Relaxed structures: Ba4SbTe2I

The I and Te atoms of Ba4SbTe2I were arranged in different patterns on the sites that they share. All patterns used one cell of 16 atoms with 6 of these sites, and the atoms and the lattice relaxed.

Ba4SbTe2I (Fmmm), relaxed in HSE06 (VASP):
{"group": "Fmmm", "cell": {"a": 9.976, "b": 9.979, "c": 14.278}, "sites": [["Ba", "8e", 0.25, 0.25, 0], ["Ba", "8i", 0, 0, 0.2351], ["I", "4b", 0, 0, 0.5], ["Sb", "4a", 0, 0, 0], ["Te", "8f", 0.25, 0.25, 0.25]]}

Ba4SbTe2I (Fmmm), relaxed in PBEsol (VASP) (doubtful: it relaxed to a cell whose proportions differ from the given one's by over 8%):
{"group": "Fmmm", "cell": {"a": 9.83, "b": 9.831, "c": 14.022}, "sites": [["Ba", "8e", 0.25, 0.25, 0], ["Ba", "8i", 0, 0, 0.2377], ["I", "4b", 0, 0, 0.5], ["Sb", "4a", 0, 0, 0], ["Te", "8f", 0.25, 0.25, 0.25]]}

Ba4SbTe2I (started in Fmmm), relaxed in r2SCAN (VASP):
{"group": "I4/mmm", "cell": {"a": 7.074, "c": 14.293}, "sites": [["Ba", "4c", 0, 0.5, 0], ["Ba", "4e", 0, 0, 0.2357], ["I", "2b", 0, 0, 0.5], ["Sb", "2a", 0, 0, 0], ["Te", "4d", 0, 0.5, 0.25]]}

Ba4SbTe2I (F222), relaxed in HSE06 (VASP):
{"group": "F222", "cell": {"a": 10.011, "b": 10.014, "c": 14.115}, "sites": [["Ba", "8g", 0, 0, 0.2436], ["Ba", "8h", 0.25, 0.25, 0.5084], ["I", "4c", 0.25, 0.25, 0.25], ["Sb", "4a", 0, 0, 0], ["Te", "4b", 0, 0, 0.5], ["Te", "4d", 0.25, 0.25, 0.75]]}

Ba4SbTe2I (started in F222), relaxed in PBEsol (VASP) (doubtful: it relaxed to a cell whose proportions differ from the given one's by over 8%):
{"group": "I-4m2", "cell": {"a": 6.969, "c": 13.896}, "sites": [["Ba", "4e", 0, 0, 0.2454], ["Ba", "4f", 0, 0.5, 0.0072], ["I", "2d", 0, 0.5, 0.75], ["Sb", "2a", 0, 0, 0], ["Te", "2b", 0, 0, 0.5], ["Te", "2c", 0, 0.5, 0.25]]}

Ba4SbTe2I (F222), relaxed in r2SCAN (VASP):
{"group": "F222", "cell": {"a": 10.037, "b": 10.037, "c": 14.145}, "sites": [["Ba", "8g", 0, 0, 0.2438], ["Ba", "8h", 0.25, 0.25, 0.508], ["I", "4c", 0.25, 0.25, 0.25], ["Sb", "4a", 0, 0, 0], ["Te", "4b", 0, 0, 0.5], ["Te", "4d", 0.25, 0.25, 0.75]]}

Ba4SbTe2I (P2), relaxed in PBEsol (VASP) (doubtful: it relaxed to a cell whose proportions differ from the given one's by over 8%):
{"group": "P2", "cell": {"a": 8.555, "b": 9.862, "c": 8.556, "beta": 109.68}, "sites": [["Ba", "2e", 0.2315, 0.0069, 0.7564], ["Ba", "2e", 0.2369, 0.743, 0.2514], ["Ba", "2e", 0.246, 0.2573, 0.2431], ["Ba", "2e", 0.2502, 0.4926, 0.7383], ["I", "1c", 0.5, 0.752, 0], ["I", "1d", 0.5, 0.9986, 0.5], ["Sb", "1a", 0, 0.9976, 0], ["Sb", "1d", 0.5, 0.5034, 0.5], ["Te", "1a", 0, 0.5018, 0], ["Te", "1b", 0, 0.248, 0.5], ["Te", "1b", 0, 0.752, 0.5], ["Te", "1c", 0.5, 0.247, 0]]}

Ba4SbTe2I (P2), relaxed in r2SCAN (VASP):
{"group": "P2", "cell": {"a": 8.714, "b": 10.039, "c": 8.714, "beta": 109.73}, "sites": [["Ba", "2e", 0.2421, 0.9923, 0.7711], ["Ba", "2e", 0.2423, 0.7419, 0.2458], ["Ba", "2e", 0.2517, 0.2579, 0.2355], ["Ba", "2e", 0.2638, 0.5081, 0.7487], ["I", "1b", 0, 0.2477, 0.5], ["I", "1d", 0.5, 0.0018, 0.5], ["Sb", "1a", 0, 0.0026, 0], ["Sb", "1d", 0.5, 0.4966, 0.5], ["Te", "1a", 0, 0.4983, 0], ["Te", "1b", 0, 0.7531, 0.5], ["Te", "1c", 0.5, 0.2478, 0], ["Te", "1c", 0.5, 0.7519, 0]]}

Ba4SbTe2I (Cmme), relaxed in PBEsol (VASP) (doubtful: it relaxed to a cell whose proportions differ from the given one's by over 8%):
{"group": "Cmme", "cell": {"a": 9.871, "b": 13.863, "c": 9.891}, "sites": [["Ba", "4e", 0.25, 0.25, 0], ["Ba", "4f", 0.25, 0.25, 0.5], ["Ba", "8m", 0, 0.0046, 0.7358], ["I", "4a", 0.25, 0, 0], ["Sb", "4g", 0, 0.25, 0.7554], ["Te", "4b", 0.25, 0, 0.5], ["Te", "4g", 0, 0.25, 0.246]]}

Ba4SbTe2I (Cmme), relaxed in r2SCAN (VASP):
{"group": "Cmme", "cell": {"a": 10.052, "b": 14.107, "c": 10.076}, "sites": [["Ba", "4e", 0.25, 0.25, 0], ["Ba", "4f", 0.25, 0.25, 0.5], ["Ba", "8m", 0, 0.006, 0.7344], ["I", "4a", 0.25, 0, 0], ["Sb", "4g", 0, 0.25, 0.7556], ["Te", "4b", 0.25, 0, 0.5], ["Te", "4g", 0, 0.25, 0.2458]]}
